Orthorhombic Y8Fe5B12 from first principles

The starting structure is that of Y8Rh5C12 (C2/m), with Rh replaced by Fe, and C replaced by B.

VASP relaxed the atoms and the lattice in PBE, with PBE PAW potentials (B, Fe_pv, Y_sv), a 520 eV cutoff, Gaussian smearing of 0.1 eV and 7×7×7 k-points along the computed cell's own vectors. The spins are collinear and spin–orbit coupling is left out, so no moment has an orbital part. An atom's moment is the part within a sphere round it, so the atoms' moments needn't add up to the cell's. In a test, such moments on V to Ni lay typically 0.2 to 0.4 μB from measured ordered moments. In a test, a search of spin orders like the one below ended with antiparallel spins for three in four known antiferromagnets, and with parallel ones for seven in eight ferromagnets.

Computing times, on virtual CPUs of a shared Intel Xeon server
Method | k-points | Work | Runs | Total CPU time
PBE (VASP) | 7×7×7 | 1 cell of 25 atoms, relaxed | 7 | 24 h
A total includes any relaxation, mostly from another method's geometry, and further runs for band edges, spin states, other properties or references, whose cells and meshes can differ.

A machine-learned potential finds that the relaxed structure, once disturbed, distorts and gains about 42 meV per atom or more. The atoms moved far, or the cell changed much in shape, as it relaxed. So its bonds may not be those of the starting structure. The PBE formation energy is against the pure elements, each relaxed by the same method, and has no fitted corrections. In a test on known compounds, such values lay typically 0.05 eV per atom from measured enthalpies, and over 0.18 in one case of ten. It doesn't show whether the crystal is stable against other compounds.

The crystal is orthorhombic (Imm2). Its 25-atom cell in fractional coordinates:
a, b, c = 3.638, 7.251, 13.67 Å; α, β, γ = 105.38°, 97.65°, 90°
B 0.0002 0.2904 0.0004
B 0.0002 0.71 0.0004
B 0.9675 0.4675 0.935
B 0.0324 0.5324 0.0647
B 0.8397 0.5861 0.6794
B 0.1599 0.4116 0.3199
B 0.7697 0.5197 0.5394
B 0.23 0.4794 0.4599
B 0.8397 0.0933 0.6794
B 0.1599 0.9082 0.3199
B 0.7697 0.0197 0.5394
B 0.23 0.9806 0.4599
Fe 0.002 0.002 0.0041
Fe 0.8857 0.3857 0.7713
Fe 0.1149 0.6149 0.2298
Fe 0.8814 0.8814 0.7627
Fe 0.1173 0.1173 0.2345
Y 0.695 0.195 0.39
Y 0.305 0.805 0.6099
Y 0.6946 0.6946 0.3893
Y 0.3054 0.3054 0.6109
Y 0.5715 0.8261 0.143
Y 0.4285 0.172 0.857
Y 0.5715 0.3168 0.143
Y 0.4285 0.685 0.857

Spin moments in μB, in the same order of atoms:
PBE: −0.03 −0.03 −0.01 0.02 −0.05 −0.01 0.03 0.00 −0.05 −0.01 0.03 0.00 2.11 1.30 −1.73 1.45 1.75 −0.10 −0.04 0.07 −0.04 −0.08 −0.15 −0.08 −0.15

Net spin moment of the 25-atom cell: PBE gives 3.95 μB
Formation energy: PBE gives −0.203 eV/atom
Volume: PBE gives 13.77 Å³ per atom

In PBE the state given has antiparallel spins that don't cancel, and no gap or one of under 0.1 eV. Its spins started with sizes of 3 μB on Fe. The crystal was first relaxed from a start with parallel spins, and two other patterns of signs were then tried at that geometry. The lower lay 13 meV per atom of Fe below the first state, so it was relaxed in its turn and is the one given. The first had parallel spins, with a net moment of 6.65 μB for this cell. An order that wasn't tried may lie lower. The relaxation kept the symmetry of the atoms and their starting spins. Any distortions of under 0.02 Å were then averaged out. The crystal started in the space group C2/m and ended in Imm2. That change may belong to this one state at 0 K, and need not be seen in a sample.